Relaxed structures: Pb4Hf3TiO12

The amount of Al in Pb4Hf3TiO12 was varied, by putting it in place of one Pb atom (site 2 of 3) in cells of 40 and 20 atoms. In each cell the atoms and the lattice relaxed.

Al substituting for Pb (site 2 of 3) in Pb4Hf3TiO12 (Pm), 12.5% Al, spin-polarized, relaxed in HSE06:
40
Lattice="4.0056 -0.0991 5.7848 -4.2404 -0.1952 5.7816 -0.1325 -11.6212 0.2894" pbc="T T T"
O -0.347 -2.004 1.236
O 0.045 -7.538 1.282
O -0.385 -10.443 1.533
O 0.069 -4.771 1.903
Pb -1.875 -5.776 2.899
Hf 0.072 -2.996 2.988
Hf -0.069 -8.891 3.059
O -2.167 -3.329 3.097
O 2.039 -2.657 3.461
O 0.014 -7.24 4.256
O -0.493 -1.508 4.262
O -0.062 -10.25 4.482
O -0.158 -4.32 4.626
Al 2.915 -2.289 5.309
Pb -1.923 -2.835 5.523
O 2.039 -0.693 5.59
Ti -4.114 -11.52 5.742
Ti -0.114 -11.75 5.807
O -2.244 -6.053 5.788
Hf -0.119 -5.911 5.843
Pb -2.168 -8.715 6.003
Pb 2.147 -8.575 6.003
O -2.361 -11.567 6.123
O 1.904 -6.091 6.19
O -0.386 -7.616 7.141
O -0.228 -1.748 7.19
O -0.079 -10.594 7.433
O -0.415 -4.807 7.593
Pb 2.112 -0.384 7.97
Pb -1.981 -11.689 8.497
O -2.255 -9.176 8.456
O 1.876 -8.748 8.6
Pb -2.194 -6.207 8.565
Hf -0.136 -3.12 8.605
Hf -0.12 -8.909 8.704
O -0.462 -7.38 10.068
O 0.01 -1.622 10.184
O -0.306 -10.321 10.304
O -0.563 -4.164 10.676
Hf -0.27 -5.969 11.609

Al substituting for Pb (site 2 of 3) in Pb4Hf3TiO12 (Pm), 12.5% Al, spin-polarized, relaxed in PBEsol:
40
Lattice="4.0482 -0.0147 5.729 -4.2368 -0.1097 5.6905 -0.1326 -11.4295 0.1193" pbc="T T T"
O -0.21 -1.749 1.05
O 0.007 -7.391 1.175
O -0.371 -10.27 1.466
O 0.101 -4.599 1.744
Pb -1.836 -5.741 2.828
Hf 0.079 -2.855 2.831
Hf -0.034 -8.722 2.888
O 2.025 -2.524 3.37
O -0.01 -7.03 4.047
O -0.493 -1.358 4.125
O -0.011 -10.038 4.409
O -0.176 -4.155 4.448
Al 2.887 -2.143 5.15
Pb -1.906 -2.776 5.435
O -2.214 -5.888 5.536
O 1.835 -0.688 5.538
Ti -0.022 -0.076 5.496
Ti -4.006 -11.361 5.655
Hf -0.058 -5.745 5.699
Pb -2.127 -8.513 5.774
Pb 2.162 -8.459 5.816
O -2.217 -11.307 5.882
O 1.955 -5.88 5.911
O -0.256 -7.452 6.89
O -0.335 -1.623 7.01
O -0.022 -10.351 7.233
O -0.419 -4.618 7.388
Pb 2.085 -0.263 7.985
O -2.22 -8.821 8.286
Pb -2.214 -6.031 8.429
Hf -0.069 -2.983 8.437
Pb -1.925 -11.478 8.45
Hf -0.081 -8.689 8.524
O 1.933 -8.528 8.492
O 1.908 -3.119 8.578
O -0.359 -7.073 9.785
O -0.065 -1.325 9.883
O -0.278 -9.999 10.148
O -0.484 -3.887 10.432
Hf -0.208 -5.723 11.362

Al substituting for Pb (site 2 of 3) in Pb4Hf3TiO12 (Pm), 12.5% Al, spin-polarized, relaxed in r2SCAN:
40
Lattice="4.0423 -0.0479 5.7598 -4.2513 -0.1505 5.7363 -0.1427 -11.5265 0.1932" pbc="T T T"
O -0.264 -1.855 1.131
O 0.019 -7.465 1.22
O -0.38 -10.36 1.501
O 0.067 -4.68 1.822
Pb -1.865 -5.749 2.829
Hf 0.075 -2.914 2.897
Hf -0.054 -8.804 2.973
O -2.166 -3.225 2.961
O 2.029 -2.581 3.396
O -0.009 -7.139 4.154
O -0.511 -1.436 4.192
O -0.048 -10.147 4.442
O -0.161 -4.223 4.543
Al 2.897 -2.195 5.225
Pb -1.902 -2.838 5.49
Ti -0.059 -0.107 5.515
O 1.886 -0.709 5.565
Ti -4.047 -11.453 5.709
O -2.244 -5.927 5.675
Hf -0.082 -5.83 5.756
Pb -2.138 -8.653 5.882
Pb 2.201 -8.534 5.883
O -2.247 -11.392 5.982
O 1.931 -5.971 6.064
O -0.359 -7.508 7.029
O -0.301 -1.685 7.1
O -0.051 -10.468 7.333
O -0.414 -4.707 7.489
Pb 2.093 -0.304 7.955
O -2.252 -9.004 8.365
Pb -1.947 -11.577 8.523
O 1.909 -8.638 8.537
Pb -2.186 -6.118 8.453
Hf -0.101 -3.049 8.525
Hf -0.093 -8.793 8.613
O -0.424 -7.213 9.925
O -0.043 -1.458 10.026
O -0.303 -10.137 10.214
O -0.543 -4.009 10.551
Hf -0.237 -5.831 11.479
